Relaxed structures: CaAu3Sn3

Films of CaAu3Sn3 with (010) faces were cut to different thicknesses. Each has the bulk's composition, and bare surfaces. Indices refer to the conventional cell of the ordered crystal (P21/m). The in-plane lattice was held at the bulk's, and all atoms relaxed.

CaAu3Sn3 (P21/m), relaxed in PBEsol:
{"group": "P2_1/m", "cell": {"a": 8.373, "b": 4.691, "c": 9.109, "beta": 116.58}, "sites": [["Au", "2e", 0.0887, 0.75, 0.1023], ["Au", "2e", 0.3892, 0.75, 0.9772], ["Au", "2e", 0.4618, 0.25, 0.5696], ["Ca", "2e", 0.3513, 0.25, 0.1843], ["Sn", "2e", 0.0268, 0.75, 0.7717], ["Sn", "2e", 0.2148, 0.75, 0.4569], ["Sn", "2e", 0.2743, 0.25, 0.7528]]}

The (010) surface of CaAu3Sn3 (P21/m), 4.7 Å film, relaxed in r2SCAN:
14
Lattice="9.2852 0.0212 0 -3.8071 7.6163 0 0 0 15.3455" pbc="T T F"
Ca -0.252 3.63 5.858
Sn -0.731 6.907 5.969
Sn 6.1 2.548 6.44
Au 6.544 5.402 6.996
Au 3.992 4.236 7.229
Au 1.084 0.729 7.278
Sn 1.836 6.086 7.401
Sn 3.642 1.552 7.945
Au 1.486 3.401 8.116
Au 4.394 6.909 8.068
Au -1.066 2.236 8.349
Sn -0.621 5.09 8.906
Sn 6.209 0.731 9.376
Ca 5.73 4.007 9.488

The (010) surface of CaAu3Sn3 (P21/m), 4.7 Å film, relaxed in PBEsol:
14
Lattice="9.1074 0.005 0 -3.7472 7.4867 0 0 0 15.3455" pbc="T T F"
Ca -0.322 3.472 5.886
Sn -0.825 6.906 5.911
Sn 5.918 2.162 6.544
Au 6.431 5.178 6.883
Sn 1.92 6.089 7.139
Au 0.938 0.839 7.185
Au 3.943 4.011 7.233
Au 1.417 3.481 8.113
Sn 3.44 1.402 8.206
Au 4.422 6.652 8.161
Au -1.071 2.314 8.463
Sn -0.557 5.33 8.801
Sn 6.185 0.586 9.434
Ca 5.682 4.02 9.46

The (010) surface of CaAu3Sn3 (P21/m), 7.0 Å film, relaxed in r2SCAN:
21
Lattice="9.2852 0.0212 0 -3.8071 7.6163 0 0 0 17.691" pbc="T T F"
Sn 6.069 2.025 5.989
Sn 2.972 5.88 5.98
Sn -2.641 6.964 5.98
Au -2.18 4.42 6.798
Ca 0.758 2.752 6.928
Au 3.9 3.478 6.886
Au 8.173 0.339 7.181
Au 1.336 0.272 8.846
Sn 3.711 1.588 8.846
Au 7.523 2.54 8.846
Au 1.99 4.724 8.846
Ca 5.09 5.349 8.846
Sn -0.706 5.54 8.846
Sn 2.171 7.452 8.846
Au 8.173 0.339 10.51
Ca 0.758 2.752 10.763
Au 3.9 3.478 10.805
Au -2.18 4.42 10.893
Sn 6.069 2.025 11.702
Sn 2.972 5.88 11.711
Sn -2.641 6.964 11.711

The (010) surface of CaAu3Sn3 (P21/m), 7.0 Å film, relaxed in PBEsol:
21
Lattice="9.1074 0.005 0 -3.7472 7.4867 0 0 0 17.691" pbc="T T F"
Sn 5.866 1.755 6.014
Sn 2.8 5.895 6.002
Sn -2.546 6.784 5.993
Au 3.872 3.513 6.764
Au 6.9 4.228 6.756
Ca 0.769 2.748 6.915
Au 8.112 0.333 7.226
Au 1.377 0.249 8.846
Sn 3.596 1.764 8.846
Au 7.41 2.483 8.846
Au 1.978 4.662 8.846
Ca 5.003 5.234 8.846
Sn -0.736 5.39 8.846
Sn 2.067 7.389 8.846
Au 8.112 0.333 10.465
Ca 0.769 2.748 10.776
Au 3.872 3.513 10.928
Au 6.9 4.228 10.935
Sn 5.866 1.755 11.677
Sn 2.8 5.895 11.689
Sn -2.546 6.784 11.698

The (010) surface of CaAu3Sn3 (P21/m), 9.4 Å film, relaxed in r2SCAN:
28
Lattice="9.2852 0.0212 0 -3.8071 7.6163 0 0 0 20.0365" pbc="T T F"
Sn -2.157 7.303 6.298
Sn 6.081 2.253 6.362
Sn 2.056 5.716 6.359
Au 4.817 5.861 6.351
Au 3.603 3.378 6.904
Ca 0.422 2.796 6.977
Au -1.983 4.624 6.957
Sn 7.292 0.045 8.236
Sn 3.301 1.356 8.684
Sn -0.338 6.001 8.689
Au 0.663 0.484 8.884
Au 7.16 2.699 9.108
Au 2.029 4.623 9.072
Ca 5.114 4.849 9.15
Ca 0.364 2.788 10.886
Au -1.682 4.938 10.928
Au 3.45 3.015 10.964
Au 4.815 7.153 11.153
Sn 5.816 1.637 11.347
Sn 2.177 6.281 11.352
Sn -1.813 7.593 11.801
Au 7.461 3.013 13.08
Au 1.875 4.26 13.132
Ca 5.056 4.842 13.06
Sn 7.636 0.334 13.739
Au 0.661 1.776 13.685
Sn 3.422 1.922 13.677
Sn -0.603 5.385 13.675

The (010) surface of CaAu3Sn3 (P21/m), 9.4 Å film, relaxed in PBEsol:
28
Lattice="9.1074 0.005 0 -3.7472 7.4867 0 0 0 20.0365" pbc="T T F"
Sn -1.915 7.209 6.285
Sn 5.779 2.075 6.415
Sn 1.9 5.953 6.394
Au 4.682 6.126 6.551
Au 3.478 3.598 6.821
Au -2.11 4.522 6.848
Ca 0.387 2.806 6.962
Sn 6.935 0.048 8.628
Sn 3.289 1.46 8.57
Sn -0.449 5.818 8.704
Au 0.591 0.452 8.794
Au 7.102 2.735 9.039
Au 1.938 4.524 9.07
Ca 4.99 4.802 9.179
Ca 0.371 2.689 10.858
Au 3.422 2.967 10.966
Au -1.742 4.756 10.998
Au 4.769 7.039 11.242
Sn 5.809 1.674 11.332
Sn -1.575 7.444 11.408
Sn 2.072 6.032 11.466
Ca 4.973 4.686 13.075
Au 7.47 2.97 13.188
Au 1.883 3.894 13.216
Au 0.678 1.366 13.486
Sn 3.46 1.538 13.642
Sn -0.419 5.417 13.622
Sn 7.275 0.283 13.752
